Relaxed structures: Pb2HfTiO6

A uniaxial stress strained Pb2HfTiO6 along [100]. Positive strain is tensile. The atoms and the rest of the lattice relaxed, so that the only stress is the imposed one.

Pb2HfTiO6 (I4/m), -3% uniaxial strain along [100], relaxed in PBE (VASP):
{"group": "C2/m", "cell": {"a": 7.991, "b": 8.233, "c": 5.538, "beta": 133.87}, "sites": [["Hf", "2a", 0, 0, 0], ["O", "4g", 0, 0.2552, 0], ["O", "4i", 0.2038, 0.5, 0.4886], ["O", "4i", 0.2209, 0, 0.9261], ["Pb", "4h", 0, 0.2541, 0.5], ["Ti", "2b", 0, 0.5, 0]]}

Pb2HfTiO6 (I4/m), -1.5% uniaxial strain along [100], relaxed in PBE (VASP):
{"group": "C2/m", "cell": {"a": 8.032, "b": 8.194, "c": 5.624, "beta": 134.44}, "sites": [["Hf", "2a", 0, 0, 0], ["O", "4g", 0, 0.2556, 0], ["O", "4i", 0.2063, 0.5, 0.4879], ["O", "4i", 0.2213, 0, 0.9285], ["Pb", "4h", 0, 0.2523, 0.5], ["Ti", "2b", 0, 0.5, 0]]}

Pb2HfTiO6 (I4/m), +1.5% uniaxial strain along [100], relaxed in PBE (VASP):
{"group": "C2/m", "cell": {"a": 8.116, "b": 8.126, "c": 5.685, "beta": 134.44}, "sites": [["Hf", "2a", 0, 0, 0], ["O", "4g", 0, 0.2564, 0], ["O", "4i", 0.2102, 0.5, 0.4887], ["O", "4i", 0.2248, 0, 0.9364], ["Pb", "4h", 0, 0.2529, 0.5], ["Ti", "2b", 0, 0.5, 0]]}

Pb2HfTiO6 (I4/m), +3% uniaxial strain along [100], relaxed in PBE (VASP):
{"group": "C2/m", "cell": {"a": 8.158, "b": 8.097, "c": 5.663, "beta": 133.87}, "sites": [["Hf", "2a", 0, 0, 0], ["O", "4g", 0, 0.2566, 0], ["O", "4i", 0.2115, 0.5, 0.4898], ["O", "4i", 0.2283, 0, 0.9431], ["Pb", "4h", 0, 0.2563, 0.5], ["Ti", "2b", 0, 0.5, 0]]}

Pb2HfTiO6 (I4/m), +3% uniaxial strain along [100], other dimensions held, relaxed in PBE (VASP):
{"group": "C2/m", "cell": {"a": 8.197, "b": 8.159, "c": 5.71, "beta": 134.15}, "sites": [["Hf", "2a", 0, 0, 0], ["O", "4g", 0, 0.2564, 0], ["O", "4i", 0.2119, 0.5, 0.9344], ["O", "4i", 0.2286, 0, 0.513], ["Pb", "4h", 0, 0.2566, 0.5], ["Ti", "2b", 0, 0.5, 0]]}
